Relaxed structures from a DFT study of interstitial Cl in BeO (P63mc)

They can include metastable forms and reference structures, such as a clean host or a free molecule. Learned potentials proposed many of the starting structures, and made any amorphous part.

A periodic cell (Be52ClO52, charge +3), relaxed in HSE06:
105
Lattice="6.7271 6.991 0 -2.6908 9.3213 0 4.0363 2.3303 8.741" pbc="T T T"
Be 1.345 3.856 0.022
Be 0.024 6.124 0.037
Be 2.688 6.197 0.006
Be 5.362 6.21 0.025
Be 1.361 8.508 0.038
Be 4.005 8.527 0.002
Be 2.719 10.857 0.021
Be 5.357 10.863 0.029
Be 4.021 13.137 0.037
Be 1.379 13.225 0.026
Be -0.159 1.592 0.066
Be 0.213 10.962 0.128
Be -1.351 8.258 0.179
O 1.344 3.862 1.645
O 2.683 6.206 1.642
O 4.032 8.534 1.647
O 6.73 8.526 1.649
O 4.036 3.876 1.666
O 0.015 6.183 1.66
O 5.379 6.218 1.65
O -1.333 8.49 1.714
O 1.346 8.532 1.665
O 5.384 10.847 1.655
O 0.009 10.861 1.667
O 2.686 10.872 1.69
O 4.037 13.18 1.683
Be 2.669 3.105 2.188
Be 1.358 5.418 2.193
Be 4.023 5.452 2.153
Be 0.029 7.727 2.229
Be 2.692 7.753 2.189
Be 5.37 7.769 2.179
Be -1.346 10.076 2.21
Be 1.345 10.062 2.201
Be 4.05 10.073 2.173
Be 6.732 10.089 2.2
Be 2.687 12.438 2.168
Be 5.412 12.392 2.173
Be 4.018 14.752 2.181
O 2.652 3.087 3.815
O 1.363 5.425 3.838
O 4.037 5.464 3.798
O 2.691 7.772 3.84
O 5.383 7.789 3.826
O 8.082 7.77 3.839
O 4.026 10.098 3.848
O 6.721 10.086 3.84
O 5.431 12.396 3.811
O 4.036 14.795 3.796
O 0.011 7.754 3.86
O 1.347 10.1 3.851
O 2.696 12.47 3.927
Be 2.686 10.871 4.136
Be 5.38 6.27 4.231
Be 4.179 13.242 4.21
Be 3.9 3.915 4.254
Be 1.318 3.883 4.371
Be 2.674 6.231 4.364
Be 1.35 8.528 4.379
Be 4.03 8.528 4.361
Be 6.737 8.547 4.369
Be -0.006 10.873 4.376
Be 5.392 10.853 4.361
Be 6.763 13.192 4.369
Be 5.412 15.557 4.367
Be 5.381 4.502 5.672
O 4.225 13.457 5.847
O 3.904 4.072 5.901
O 5.394 6.085 5.994
O 2.635 6.263 6.028
O 1.338 8.524 6.038
O 4.074 8.455 6.025
O 6.723 8.521 6.024
O 9.444 8.576 6.038
O 5.363 10.855 6.028
O 8.049 10.871 6.022
O 6.747 13.195 6.025
O 5.46 15.616 6.032
O 2.664 10.602 6.162
Be 2.665 3.136 6.539
Be 5.465 12.422 6.544
Be 3.86 5.519 6.621
Be 5.414 7.724 6.561
Be 2.672 7.766 6.583
Be 8.087 7.817 6.57
Be 4.213 9.888 6.634
Be 1.176 9.971 6.645
Be 6.741 10.082 6.561
Be 8.056 12.42 6.564
Be 6.747 14.733 6.565
Be 4.224 14.878 6.612
Cl 3.049 11.955 6.89
O 4.024 5.404 8.213
O 6.749 5.405 8.213
O 2.689 7.742 8.23
O 5.395 7.706 8.19
O 8.077 7.764 8.216
O 4.055 10.015 8.249
O 6.713 10.078 8.205
O 9.405 10.092 8.191
O 5.385 12.416 8.21
O 8.068 12.409 8.219
O 6.722 14.727 8.226
O 8.046 17.021 8.26
O 2.61 12.227 8.385

A periodic cell (Be52ClO52, charge +2, net moment 1 μB), relaxed in HSE06:
105
Lattice="6.7271 6.991 0 -2.6908 9.3213 0 4.0363 2.3303 8.741" pbc="T T T"
Be 0.001 6.215 0.004
Be 1.327 8.55 0.003
Be 5.385 10.878 0.007
Be 1.349 13.174 0.003
Be 4.047 13.181 0.009
Be 5.303 7.713 1.195
O 5.362 6.153 1.529
O 3.984 8.55 1.527
O 6.836 8.595 1.53
O 1.384 3.907 1.639
O 4.051 3.868 1.645
O 2.703 6.219 1.639
O 1.336 8.545 1.644
O 0.046 10.874 1.641
O 2.72 10.87 1.649
O 0.006 6.212 1.651
O -1.355 8.553 1.652
O 5.401 10.86 1.661
O 4.046 13.207 1.657
Be 6.783 10.186 2.149
Be 2.72 3.105 2.176
Be 4.019 5.403 2.164
Be 1.358 5.458 2.174
Be -0.005 7.759 2.179
Be 2.658 7.763 2.162
Be -1.236 10.082 2.151
Be 1.383 10.094 2.178
Be 4.05 10.09 2.173
Be 2.708 12.42 2.183
Be 5.389 12.432 2.184
Be 4.034 14.752 2.172
Cl 5.824 8.016 3.185
O 2.71 3.091 3.845
O 4 5.35 3.83
O 1.357 5.469 3.828
O -0.037 7.766 3.827
O 2.604 7.775 3.821
O 1.394 10.091 3.835
O 4.056 10.051 3.848
O 6.834 10.187 3.849
O 2.708 12.416 3.84
O 5.387 12.416 3.831
O 3.998 14.769 3.846
O 8.204 7.792 3.851
O 4.893 7.482 4.271
Be 4.037 3.828 4.373
Be 1.427 3.975 4.378
Be 2.674 6.218 4.367
Be 1.283 8.536 4.365
Be 0.122 10.876 4.381
Be 2.719 10.882 4.369
Be 5.398 10.881 4.383
Be 4.058 13.179 4.369
Be 6.721 13.21 4.364
Be 5.378 15.523 4.384
Be 5.315 5.92 4.532
Be 3.751 8.627 4.537
Be 7.223 8.822 4.547
O 4.037 3.867 6.044
O 2.704 6.223 6.014
O 1.334 8.537 6.015
O 9.432 8.546 6.041
O 6.754 8.553 6.003
O 2.704 10.872 6.012
O 5.388 10.87 6.017
O 8.097 10.876 6.038
O 4.054 13.194 6.012
O 6.733 13.204 6.008
O 5.379 15.526 6.017
O 5.39 6.148 6.109
O 3.984 8.573 6.116
Be 2.703 3.1 6.539
Be 1.376 10.078 6.54
Be 2.72 12.415 6.536
Be 8.077 12.456 6.535
Be 4.017 5.429 6.581
Be 8.086 7.727 6.562
Be 2.658 7.759 6.604
Be 5.369 7.758 6.574
Be 4.036 10.123 6.597
Be 6.712 10.121 6.561
Be 5.398 12.427 6.55
Be 4.063 14.725 6.591
Be 6.727 14.75 6.555
O 6.742 5.419 8.22
O 4.042 5.455 8.203
O 8.056 7.736 8.176
O 2.69 7.754 8.232
O 5.391 7.772 8.2
O 4.037 10.105 8.226
O 6.702 10.09 8.175
O 2.73 12.416 8.179
O 5.404 12.423 8.199
O 8.074 12.457 8.175
O 6.733 14.759 8.205
O 8.103 17.059 8.178
O 9.425 10.089 8.299
Be 4.154 3.934 8.619
Be 9.427 8.381 8.633
Be 7.947 10.953 8.632
Be 5.411 6.227 8.729
Be 6.723 8.538 8.731
Be 2.701 10.866 8.736
Be 4.077 13.197 8.732
Be 6.729 13.221 8.736

A periodic cell (Be52ClO52, charge +1), relaxed in HSE06:
105
Lattice="6.7271 6.991 0 -2.6908 9.3213 0 4.0363 2.3303 8.741" pbc="T T T"
Be 0.014 1.582 0.001
Be 0.026 6.261 0.001
Be -1.32 8.589 0.008
Be 5.418 10.909 0
O 0.489 10.693 1.222
Cl 4.026 3.855 1.639
O 1.412 8.513 1.645
O 4.048 8.553 1.648
O 2.859 10.85 1.642
O 1.265 4.004 1.663
O 0.017 6.29 1.653
O 2.714 6.265 1.66
O 5.409 6.267 1.664
O -1.35 8.595 1.674
O 6.638 8.582 1.66
O 5.411 10.919 1.654
O 4.102 13.226 1.659
O -0.452 11.079 2.116
Be 1.336 5.534 2.198
Be 0.02 7.832 2.192
Be 2.712 7.794 2.194
Be 5.362 7.818 2.196
Be 1.567 10.023 2.156
Be 4.132 10.077 2.191
Be 6.691 10.139 2.192
Be 5.454 12.469 2.188
Be 4.055 14.772 2.205
Be 1.113 0.728 2.322
Be 4.061 5.729 2.298
Be 2.992 12.284 2.299
Be 2.351 3.233 2.459
O 1.364 5.491 3.845
O 0.009 7.82 3.84
O 2.706 7.804 3.844
O 5.375 7.801 3.848
O 1.368 10.137 3.793
O 4.063 10.116 3.839
O 6.749 10.129 3.845
O 5.41 12.457 3.835
O 4.054 5.503 3.874
O 2.736 12.433 3.871
O 4.04 14.771 3.855
O 2.667 3.214 3.984
O 7.991 7.754 3.954
Be -0.008 10.895 4.349
Be 4.061 3.938 4.423
Be 2.694 6.268 4.408
Be 5.402 6.265 4.397
Be 1.362 8.587 4.362
Be 4.045 8.574 4.391
Be 6.697 8.584 4.421
Be 2.712 10.879 4.394
Be 5.398 10.896 4.369
Be 4.072 13.226 4.389
Be 6.753 13.253 4.354
Be 5.381 15.543 4.408
Be 1.315 3.962 4.46
O 4.067 3.926 6.04
O 2.714 6.252 6.037
O 5.393 6.258 6.019
O 1.378 8.585 6.005
O 4.054 8.579 6.034
O 6.725 8.589 6.043
O 9.447 8.575 6.007
O 2.707 10.895 6.024
O 5.4 10.889 5.997
O 4.065 13.219 6.016
O 6.774 13.236 5.98
O 8.073 10.918 6.065
O 5.406 15.551 6.057
Be 8.092 7.835 6.503
Be 2.701 12.443 6.544
Be 5.45 12.434 6.487
Be 4.02 14.779 6.494
Be 6.792 14.766 6.5
Be 2.711 3.138 6.553
Be 4.056 5.477 6.57
Be 2.719 7.806 6.562
Be 5.393 7.807 6.572
Be 1.364 10.128 6.558
Be 4.057 10.13 6.56
Be 6.735 10.132 6.574
Be 8.106 12.464 6.567
O 6.718 5.46 8.115
O 5.506 12.413 8.082
O 6.788 14.766 8.145
O 4.064 5.467 8.216
O 2.724 7.804 8.211
O 5.407 7.801 8.219
O 8.101 7.815 8.15
O 4.061 10.142 8.213
O 6.762 10.113 8.209
O 9.447 10.117 8.198
O 2.709 12.456 8.187
O 8.133 12.45 8.201
O 8.096 17.115 8.217
Be 5.406 15.553 8.319
Be 4.125 13.189 8.477
Be 5.387 6.252 8.731
Be 6.753 8.577 8.729
Be 9.447 8.578 8.728
Be 5.427 10.89 8.718
Be 8.106 10.895 8.73
Be 6.801 13.211 8.696
Be 8.114 15.564 8.728

A periodic cell (Be52ClO52, net moment 1 μB), relaxed in HSE06:
105
Lattice="6.7271 6.991 0 -2.6908 9.3213 0 4.0363 2.3303 8.741" pbc="T T T"
Be 0.028 6.254 0.013
Be -1.33 8.579 0.008
Be 5.418 10.902 0.001
O 0.581 11.196 1.16
O 1.357 3.872 1.644
Cl 4.12 4.042 1.633
O 1.332 8.625 1.633
O 4.039 8.579 1.641
O 4.126 13.205 1.65
O 0.052 6.253 1.659
O 2.693 6.322 1.651
O 5.423 6.328 1.659
O -1.389 8.52 1.66
O 6.686 8.571 1.655
O 2.854 10.87 1.66
O 5.444 10.899 1.655
Be 1.385 5.46 2.187
Be 0.004 7.828 2.19
Be 2.658 7.87 2.18
Be 5.363 7.854 2.191
Be 4.117 10.099 2.199
Be 6.746 10.112 2.197
Be 1.344 10.177 2.16
Be 5.472 12.45 2.183
Be 4.032 14.739 2.198
Be 2.489 2.879 2.261
Be 4.058 5.82 2.308
Be 2.979 12.3 2.287
Be 7.768 7.607 2.376
O -0.386 10.665 2.602
O 1.374 5.472 3.827
O 0.004 7.815 3.838
O 2.686 7.806 3.834
O 5.325 7.816 3.84
O 4.089 10.122 3.849
O 6.764 10.114 3.845
O 5.423 12.448 3.83
O 4.009 14.725 3.846
O 2.729 3.21 3.911
O 4.05 5.533 3.88
O 1.463 10.118 3.887
O 2.748 12.425 3.869
O 7.8 7.638 4.068
Be 0.019 10.884 4.251
Be 6.765 13.24 4.344
Be 1.375 3.923 4.396
Be 4.066 3.934 4.388
Be 2.689 6.268 4.396
Be 5.396 6.274 4.387
Be 1.366 8.594 4.375
Be 4.019 8.582 4.386
Be 6.64 8.58 4.45
Be 2.743 10.879 4.414
Be 5.423 10.891 4.367
Be 4.068 13.204 4.383
Be 5.35 15.484 4.435
O 4.076 3.926 6.027
O 2.709 6.252 6.031
O 5.387 6.272 6.003
O 1.374 8.573 6.021
O 4.04 8.58 6.037
O 9.439 8.575 5.983
O 5.402 10.89 5.997
O 8.088 10.91 6.036
O 4.063 13.22 6.008
O 6.777 13.227 5.974
O 6.695 8.606 6.071
O 2.72 10.904 6.051
O 5.418 15.528 6.065
Be 2.716 3.132 6.528
Be 8.086 7.837 6.471
Be 1.353 10.131 6.54
Be 5.443 12.436 6.484
Be 4.023 14.792 6.473
Be 6.788 14.756 6.515
Be 4.056 5.474 6.556
Be 2.711 7.802 6.567
Be 5.381 7.81 6.582
Be 4.057 10.131 6.568
Be 6.74 10.145 6.571
Be 2.712 12.45 6.554
Be 8.104 12.455 6.558
O 6.713 5.521 8.05
O 8.099 7.847 8.13
O 5.48 12.413 8.069
O 4.065 5.466 8.202
O 2.726 7.798 8.213
O 5.4 7.803 8.229
O 4.056 10.133 8.217
O 6.751 10.139 8.212
O 9.45 10.135 8.188
O 2.728 12.463 8.208
O 8.12 12.46 8.199
O 6.78 14.767 8.151
O 8.085 17.117 8.207
Be 5.404 15.58 8.341
Be 4.131 13.252 8.501
Be 4.066 3.914 8.74
Be 5.405 6.237 8.722
Be 6.749 8.599 8.72
Be 9.444 8.599 8.716
Be 5.403 10.924 8.718
Be 8.101 10.913 8.725
Be 6.765 13.218 8.733
Be 8.111 15.559 8.725

A periodic cell (Be52ClO52, charge -1), relaxed in HSE06:
105
Lattice="6.7271 6.991 0 -2.6908 9.3213 0 4.0363 2.3303 8.741" pbc="T T T"
Be 0.033 1.585 0.008
Be 0.015 6.245 0.015
Be -1.33 8.581 0.019
Be 5.378 10.884 0.007
Be 2.386 11.003 0.172
O 0.862 11.263 0.939
O 1.399 3.85 1.616
O 1.326 8.631 1.617
Cl 4.14 4.083 1.672
O 0.061 6.244 1.66
O 2.692 6.334 1.654
O 5.432 6.338 1.665
O -1.373 8.532 1.672
O 4.05 8.578 1.651
O 6.72 8.57 1.668
O 2.914 10.891 1.74
O 5.477 10.894 1.666
O 4.14 13.219 1.661
Be 2.595 2.796 2.099
Be 1.207 10.215 2.126
Be 1.402 5.445 2.181
Be 0.013 7.827 2.188
Be 2.654 7.893 2.18
Be 5.387 7.862 2.192
Be 4.141 10.098 2.212
Be 6.787 10.107 2.194
Be 5.48 12.443 2.183
Be 4.046 14.757 2.202
Be 4.058 5.851 2.325
Be 3.004 12.311 2.322
Be 1.127 0.654 2.421
O -0.277 10.678 2.574
O 1.376 5.465 3.819
O 0.004 7.809 3.836
O 2.68 7.804 3.838
O 5.32 7.818 3.842
O 6.776 10.107 3.841
O 5.424 12.443 3.831
O 4.006 14.722 3.848
O 2.736 3.211 3.925
O 4.045 5.543 3.893
O 1.461 10.101 3.934
O 4.096 10.11 3.864
O 2.749 12.43 3.894
O 7.784 7.627 4.075
Be -0.014 10.874 4.159
Be 6.771 13.235 4.341
Be 1.394 3.909 4.391
Be 4.053 3.924 4.402
Be 2.681 6.266 4.405
Be 5.391 6.278 4.385
Be 1.362 8.596 4.389
Be 4.013 8.579 4.389
Be 2.734 10.87 4.415
Be 5.431 10.874 4.356
Be 4.066 13.204 4.386
Be 5.347 15.485 4.437
Be 6.641 8.572 4.454
O 4.074 3.927 6.042
O 2.698 6.248 6.037
O 5.372 6.277 5.992
O 1.365 8.563 6.04
O 4.027 8.571 6.041
O 9.429 8.572 6.014
O 5.401 10.862 5.97
O 8.082 10.908 6.04
O 4.058 13.223 6.001
O 6.774 13.226 5.964
O 6.69 8.599 6.076
O 2.719 10.903 6.063
O 5.415 15.523 6.058
Be 5.447 12.41 6.438
Be 2.708 3.124 6.533
Be 8.088 7.833 6.477
Be 1.34 10.132 6.54
Be 6.776 14.745 6.533
Be 4.014 14.805 6.452
Be 4.043 5.473 6.561
Be 2.697 7.793 6.579
Be 5.373 7.81 6.582
Be 4.051 10.123 6.566
Be 6.742 10.14 6.57
Be 2.709 12.449 6.557
Be 8.084 12.453 6.603
O 6.676 5.553 8.009
O 5.454 12.328 7.978
O 8.088 7.847 8.142
O 4.054 5.466 8.201
O 2.711 7.793 8.222
O 5.388 7.809 8.227
O 4.043 10.115 8.216
O 6.752 10.126 8.21
O 9.453 10.135 8.2
O 8.118 12.449 8.21
O 2.733 12.467 8.216
O 6.748 14.79 8.159
O 8.083 17.117 8.221
Be 4.157 13.253 8.436
Be 5.372 15.582 8.373
Be 5.388 6.24 8.704
Be 6.745 8.6 8.722
Be 9.44 8.603 8.718
Be 5.399 10.905 8.696
Be 8.093 10.941 8.727
Be 8.093 15.549 8.732

A periodic cell (Be52ClO52, charge +3), relaxed in DD-RSH-CAM:
105
Lattice="6.7271 6.991 0 -2.6908 9.3213 0 4.0363 2.3303 8.741" pbc="T T T"
Be 1.347 3.855 0.021
Be 0.025 6.122 0.04
Be 2.688 6.197 0.007
Be 5.359 6.205 0.028
Be 1.362 8.506 0.042
Be 4.002 8.528 0.001
Be 2.725 10.856 0.014
Be 5.357 10.863 0.028
Be 4.019 13.128 0.039
Be 1.384 13.23 0.025
Be -0.175 1.595 0.071
Be 0.251 10.987 0.138
Be -1.359 8.242 0.186
O 1.346 3.861 1.645
O 2.683 6.206 1.642
O 5.378 6.218 1.65
O 4.034 8.533 1.647
O 6.73 8.524 1.647
O 4.037 3.878 1.662
O 0.014 6.179 1.662
O -1.333 8.486 1.713
O 1.345 8.531 1.667
O 5.385 10.846 1.653
O 0.012 10.863 1.664
O 2.689 10.87 1.689
O 4.039 13.179 1.681
Be 2.671 3.109 2.19
Be 1.357 5.419 2.193
Be 4.023 5.453 2.154
Be 0.027 7.724 2.229
Be 2.693 7.753 2.189
Be 5.37 7.767 2.181
Be -1.346 10.074 2.208
Be 1.343 10.059 2.196
Be 4.056 10.07 2.167
Be 6.733 10.089 2.199
Be 2.689 12.444 2.156
Be 5.411 12.391 2.176
Be 4.019 14.752 2.181
O 2.66 3.093 3.815
O 1.36 5.428 3.839
O 4.037 5.466 3.793
O 2.691 7.772 3.842
O 5.384 7.784 3.827
O 8.085 7.772 3.838
O 1.348 10.1 3.845
O 4.029 10.097 3.844
O 6.721 10.086 3.84
O 5.424 12.403 3.812
O 4.037 14.799 3.786
O 0.013 7.758 3.857
O 2.698 12.467 3.906
Be 2.688 10.878 4.063
Be 5.381 6.264 4.229
Be 4.177 13.253 4.217
Be 3.911 3.919 4.255
Be 1.32 3.884 4.368
Be 2.674 6.23 4.36
Be 1.352 8.527 4.38
Be 4.031 8.527 4.361
Be 6.737 8.547 4.369
Be -0.003 10.878 4.374
Be 5.392 10.857 4.359
Be 6.76 13.195 4.365
Be 5.413 15.559 4.362
Be 5.387 4.505 5.725
O 4.224 13.476 5.837
O 3.915 4.077 5.898
O 5.391 6.081 5.999
O 2.634 6.262 6.029
O 1.339 8.528 6.041
O 4.071 8.462 6.03
O 6.721 8.524 6.027
O 9.443 8.576 6.04
O 5.361 10.855 6.03
O 8.05 10.87 6.021
O 6.743 13.193 6.024
O 5.465 15.622 6.032
O 2.656 10.609 6.23
Be 2.663 3.137 6.538
Be 5.458 12.428 6.538
Be 3.851 5.517 6.619
Be 5.411 7.73 6.564
Be 2.669 7.763 6.584
Be 8.084 7.819 6.569
Be 4.216 9.887 6.644
Be 6.742 10.086 6.561
Be 8.052 12.422 6.559
Be 6.751 14.733 6.559
Be 4.237 14.883 6.602
Be 1.169 9.967 6.656
Cl 3.033 11.946 6.91
O 4.023 5.4 8.211
O 6.757 5.407 8.209
O 2.692 7.736 8.231
O 5.395 7.704 8.193
O 8.075 7.764 8.216
O 6.712 10.078 8.206
O 9.399 10.092 8.193
O 5.385 12.421 8.21
O 8.068 12.41 8.216
O 6.721 14.725 8.223
O 4.058 10.008 8.259
O 8.035 17.003 8.272
O 2.586 12.171 8.37

A periodic cell (Be52ClO52, charge +2, net moment 1 μB), relaxed in DD-RSH-CAM:
105
Lattice="6.7271 6.991 0 -2.6908 9.3213 0 4.0363 2.3303 8.741" pbc="T T T"
Be -0.001 6.216 0.006
Be 1.325 8.551 0.001
Be 5.385 10.877 0.005
Be 1.349 13.172 0
Be 4.047 13.179 0.008
Be 5.304 7.713 1.182
O 5.362 6.153 1.522
O 3.984 8.55 1.521
O 6.822 8.587 1.538
O 1.383 3.907 1.639
O 4.05 3.867 1.643
O 2.702 6.219 1.64
O 1.335 8.546 1.643
O 0.044 10.873 1.64
O 2.719 10.869 1.65
O 0.006 6.213 1.652
O -1.354 8.555 1.652
O 5.403 10.858 1.661
O 4.047 13.204 1.657
Be -1.24 10.086 2.144
Be 6.785 10.18 2.143
Be 2.72 3.104 2.173
Be 4.02 5.401 2.156
Be 1.358 5.458 2.173
Be -0.006 7.761 2.179
Be 2.656 7.764 2.155
Be 1.381 10.094 2.176
Be 4.049 10.092 2.167
Be 2.708 12.42 2.182
Be 5.39 12.43 2.184
Be 4.035 14.75 2.167
Cl 5.813 8.01 3.205
O 2.714 3.094 3.844
O 4.006 5.357 3.832
O 1.358 5.468 3.829
O -0.033 7.766 3.829
O 2.611 7.777 3.824
O 1.393 10.092 3.836
O 4.053 10.051 3.849
O 2.708 12.415 3.841
O 5.387 12.416 3.832
O 3.999 14.768 3.847
O 8.199 7.799 3.854
O 6.836 10.18 3.852
O 4.896 7.483 4.265
Be 4.036 3.832 4.367
Be 1.422 3.975 4.371
Be 2.67 6.217 4.371
Be 1.288 8.535 4.364
Be 0.121 10.874 4.373
Be 2.716 10.884 4.369
Be 5.4 10.883 4.386
Be 4.059 13.177 4.369
Be 6.722 13.21 4.366
Be 5.383 15.524 4.386
Be 5.321 5.907 4.534
Be 3.742 8.636 4.541
Be 7.236 8.829 4.558
O 4.038 3.868 6.043
O 2.706 6.224 6.017
O 1.335 8.537 6.016
O 9.434 8.547 6.038
O 6.759 8.557 6.006
O 2.704 10.873 6.013
O 5.388 10.87 6.018
O 8.099 10.878 6.037
O 4.053 13.193 6.013
O 6.733 13.204 6.01
O 5.378 15.526 6.018
O 5.389 6.148 6.102
O 3.985 8.572 6.112
Be 2.705 3.101 6.529
Be 1.376 10.079 6.54
Be 2.719 12.415 6.539
Be 8.079 12.457 6.537
Be 4.018 5.428 6.585
Be 8.09 7.726 6.564
Be 2.659 7.76 6.606
Be 5.37 7.757 6.583
Be 4.035 10.121 6.596
Be 6.714 10.124 6.564
Be 5.398 12.427 6.55
Be 4.061 14.725 6.59
Be 6.728 14.751 6.554
O 6.742 5.419 8.217
O 4.043 5.452 8.203
O 8.059 7.734 8.175
O 2.69 7.752 8.231
O 5.392 7.772 8.202
O 4.035 10.105 8.225
O 6.702 10.093 8.174
O 2.728 12.419 8.18
O 5.402 12.424 8.2
O 8.071 12.455 8.175
O 6.733 14.758 8.204
O 8.1 17.056 8.178
O 9.426 10.09 8.303
Be 4.158 3.937 8.637
Be 9.427 8.376 8.638
Be 7.942 10.955 8.638
Be 5.411 6.225 8.729
Be 6.725 8.539 8.731
Be 2.699 10.868 8.734
Be 4.075 13.197 8.73
Be 6.727 13.221 8.735

A periodic cell (Be52ClO52, charge +1), relaxed in DD-RSH-CAM:
105
Lattice="6.7271 6.991 0 -2.6908 9.3213 0 4.0363 2.3303 8.741" pbc="T T T"
Be 0.016 1.583 0.002
Be 0.025 6.261 0.004
Be -1.319 8.59 0.008
Be 5.417 10.909 0.001
O 0.492 10.688 1.225
Cl 4.024 3.855 1.633
O 1.414 8.518 1.648
O 2.858 10.849 1.645
O 1.263 4.001 1.671
O 0.019 6.287 1.657
O 2.716 6.27 1.663
O 5.404 6.269 1.666
O -1.351 8.594 1.676
O 4.05 8.554 1.651
O 6.635 8.581 1.664
O 5.409 10.917 1.657
O 4.1 13.222 1.661
O -0.464 11.085 2.097
Be 1.337 5.532 2.198
Be 0.02 7.83 2.192
Be 2.711 7.797 2.192
Be 5.363 7.819 2.195
Be 1.566 10.025 2.154
Be 4.128 10.078 2.19
Be 6.686 10.14 2.192
Be 5.454 12.469 2.187
Be 4.055 14.771 2.203
Be 1.117 0.732 2.317
Be 4.059 5.735 2.302
Be 2.995 12.281 2.301
Be 2.344 3.225 2.458
O 1.362 5.492 3.846
O 0.01 7.818 3.84
O 2.706 7.805 3.845
O 5.376 7.802 3.85
O 1.367 10.137 3.794
O 4.065 10.116 3.842
O 6.747 10.13 3.848
O 5.413 12.458 3.833
O 4.054 5.509 3.876
O 7.993 7.755 3.946
O 2.742 12.431 3.871
O 4.042 14.772 3.852
O 2.662 3.212 3.977
Be 4.058 3.938 4.419
Be 2.692 6.269 4.409
Be 5.404 6.265 4.398
Be 1.362 8.587 4.362
Be 4.046 8.574 4.391
Be 6.7 8.582 4.42
Be -0.008 10.895 4.355
Be 2.713 10.879 4.394
Be 5.399 10.898 4.373
Be 4.075 13.227 4.39
Be 6.753 13.253 4.358
Be 5.381 15.546 4.404
Be 1.316 3.962 4.461
O 4.066 3.925 6.035
O 2.715 6.252 6.037
O 5.393 6.257 6.019
O 1.378 8.584 6.006
O 4.054 8.577 6.036
O 6.727 8.589 6.041
O 9.445 8.575 6.008
O 2.706 10.895 6.024
O 5.401 10.89 6.002
O 4.063 13.22 6.015
O 6.775 13.237 5.984
O 8.075 10.917 6.064
O 5.406 15.552 6.053
Be 8.091 7.836 6.505
Be 2.702 12.444 6.544
Be 5.449 12.435 6.488
Be 4.021 14.778 6.493
Be 6.793 14.768 6.5
Be 2.712 3.138 6.555
Be 4.057 5.475 6.569
Be 2.719 7.806 6.562
Be 5.395 7.807 6.57
Be 1.365 10.127 6.556
Be 4.056 10.129 6.558
Be 6.737 10.131 6.573
Be 8.107 12.463 6.566
O 6.721 5.458 8.111
O 5.505 12.413 8.083
O 6.784 14.767 8.144
O 4.063 5.468 8.216
O 2.724 7.803 8.212
O 5.406 7.8 8.218
O 8.101 7.813 8.15
O 4.063 10.141 8.212
O 6.76 10.113 8.208
O 9.447 10.12 8.201
O 8.133 12.45 8.201
O 2.713 12.456 8.187
O 8.096 17.116 8.218
Be 5.405 15.553 8.311
Be 4.13 13.187 8.485
Be 5.386 6.252 8.731
Be 6.751 8.577 8.727
Be 9.448 8.579 8.726
Be 5.427 10.889 8.719
Be 8.105 10.894 8.731
Be 6.803 13.21 8.693
Be 8.115 15.564 8.726

A periodic cell (Be52ClO52, net moment 1 μB), relaxed in DD-RSH-CAM:
105
Lattice="6.7271 6.991 0 -2.6908 9.3213 0 4.0363 2.3303 8.741" pbc="T T T"
Be 0.025 6.263 0.003
Be -1.321 8.595 0.012
Be 5.423 10.903 0.008
O 0.625 10.752 1.106
Cl 4.032 3.874 1.64
O 1.403 8.523 1.644
O 4.055 8.553 1.647
O 6.653 8.571 1.641
O 1.289 3.993 1.663
O 0.022 6.283 1.652
O 2.718 6.279 1.662
O 5.412 6.274 1.662
O -1.351 8.588 1.677
O 2.893 10.852 1.653
O 5.436 10.906 1.661
O 4.111 13.218 1.657
Be 1.506 10.071 2.13
Be 1.344 5.526 2.192
Be 0.017 7.836 2.188
Be 2.703 7.812 2.189
Be 5.376 7.822 2.187
Be 4.14 10.078 2.193
Be 6.73 10.114 2.194
Be 5.461 12.458 2.185
Be 4.058 14.769 2.203
Be 4.066 5.739 2.298
Be 2.994 12.281 2.294
Be 1.135 0.742 2.358
O 2.186 1.766 2.51
Be 2.351 3.212 2.504
O 1.357 5.509 3.84
O 0.001 7.813 3.84
O 2.7 7.807 3.844
O 5.355 7.809 3.845
O 1.395 10.116 3.8
O 4.073 10.112 3.843
O 5.415 12.45 3.832
O 4.063 5.536 3.876
O 6.76 10.121 3.854
O 2.74 12.425 3.868
O 4.022 14.734 3.853
O 2.695 3.342 4.027
O 7.88 7.646 4.032
Be -0.062 10.897 4.096
Be 6.757 13.256 4.348
Be 4.068 3.969 4.435
Be 2.693 6.276 4.404
Be 5.404 6.273 4.39
Be 1.356 8.593 4.36
Be 4.036 8.575 4.385
Be 6.681 8.563 4.437
Be 2.704 10.873 4.387
Be 5.409 10.884 4.362
Be 4.064 13.206 4.384
Be 5.356 15.496 4.43
Be 1.329 3.982 4.473
O 2.714 6.252 6.038
O 5.394 6.265 6.013
O 1.373 8.581 6.008
O 4.047 8.576 6.035
O 9.437 8.58 5.997
O 2.704 10.893 6.02
O 5.396 10.877 5.985
O 4.063 13.214 6.007
O 6.778 13.236 5.97
O 4.082 3.938 6.051
O 6.71 8.594 6.059
O 8.063 10.926 6.076
O 5.407 15.524 6.077
Be 2.711 3.122 6.529
Be 8.102 7.84 6.474
Be 1.34 10.14 6.533
Be 2.702 12.439 6.541
Be 5.453 12.424 6.46
Be 4.017 14.776 6.493
Be 6.792 14.759 6.505
Be 4.06 5.478 6.574
Be 2.712 7.807 6.561
Be 5.391 7.809 6.577
Be 4.049 10.13 6.556
Be 6.732 10.132 6.577
Be 8.103 12.464 6.573
O 5.528 12.387 8.02
O 6.71 5.473 8.089
O 8.099 7.813 8.145
O 6.783 14.762 8.145
O 4.068 5.471 8.215
O 2.725 7.801 8.213
O 5.404 7.803 8.222
O 4.059 10.14 8.21
O 6.76 10.113 8.211
O 9.446 10.12 8.193
O 2.71 12.45 8.174
O 8.136 12.454 8.205
O 8.093 17.113 8.215
Be 5.398 15.551 8.308
Be 4.121 13.193 8.479
Be 4.056 3.907 8.737
Be 5.397 6.247 8.736
Be 6.756 8.58 8.725
Be 9.446 8.579 8.713
Be 5.423 10.904 8.716
Be 8.108 10.895 8.727
Be 6.784 13.204 8.708
Be 8.112 15.562 8.725
